Crystal record: Mg2Fe5GeC2 (P4/mbm)

The starting structure is that of Mg2Rh5B2Ge (P4/mbm), with Rh replaced by Fe, and B replaced by C.

VASP relaxed the atoms and the lattice in PBE, with PBE PAW potentials (C, Mg, Fe_pv, Ge_d), a 520 eV cutoff, Gaussian smearing of 0.1 eV and 3×3×10 k-points along the computed cell's own vectors. The spins are collinear and spin–orbit coupling is left out, so no moment has an orbital part. An atom's moment is the part within a sphere round it, so the atoms' moments needn't add up to the cell's. In a test, such moments on V to Ni lay typically 0.2 to 0.4 μB from measured ordered moments. In a test, a search of spin orders like the one below ended with antiparallel spins for three in four known antiferromagnets, and with parallel ones for seven in eight ferromagnets.

Computing times, on virtual CPUs of a shared Intel Xeon server
Method | k-points | Work | Runs | Total CPU time
PBE (VASP) | 3×3×10 | 1 cell of 20 atoms, relaxed | 7 | 2.4 h
A total includes any relaxation, mostly from another method's geometry, and further runs for band edges, spin states, other properties or references, whose cells and meshes can differ.

The PBE formation energy is against the pure elements, each relaxed by the same method, and has no fitted corrections. In a test on known compounds, such values lay typically 0.05 eV per atom from measured enthalpies, and over 0.18 in one case of ten.

The crystal is tetragonal (P4/mbm). Its 20-atom cell in fractional coordinates:
a, b, c = 8.9, 8.9, 2.707 Å; α, β, γ = 90°, 90°, 90°
C 0.6199 0.1199 0
C 0.1199 0.3801 0
C 0.8801 0.6199 0
C 0.3801 0.8801 0
Mg 0.8231 0.3231 0
Mg 0.3231 0.1769 0
Mg 0.6769 0.8231 0
Mg 0.1769 0.6769 0
Fe 0.0695 0.2262 0.5
Fe 0.2262 0.9305 0.5
Fe 0.7738 0.0695 0.5
Fe 0.9305 0.7738 0.5
Fe 0.4305 0.7262 0.5
Fe 0.5695 0.2738 0.5
Fe 0.7262 0.5695 0.5
Fe 0.2738 0.4305 0.5
Fe 0.5 0 0.5
Fe 0 0.5 0.5
Ge 0 0 0
Ge 0.5 0.5 0

Spin moments in μB, in the same order of atoms:
PBE: 0.00 0.00 0.00 0.00 0.00 0.00 0.00 0.00 0.90 −0.90 −0.90 0.90 0.90 0.90 −0.90 −0.90 0.00 0.00 0.00 0.00

Property | Method and value
Net spin moment of the 20-atom cell | PBE gives 0.00 μB
Formation energy | PBE gives 0.029 eV/atom
Volume | PBE gives 10.72 Å³ per atom

In PBE the state given has antiparallel spins that cancel, and no gap or one of under 0.1 eV. Its spins started with sizes of 3 μB on some of the Fe. The crystal was first relaxed from a start with parallel spins, and two other patterns of signs were then tried at that geometry. The lower lay 10 meV per atom of Fe below the first state, so it was relaxed in its turn and is the one given. The first had parallel spins, with a net moment of 5.20 μB for this cell. An order that wasn't tried may lie lower. The relaxation kept the symmetry of the atoms and their starting spins. Any distortions of under 0.02 Å were then averaged out.

As the formation energy is positive, the crystal is unstable against its elements in this method.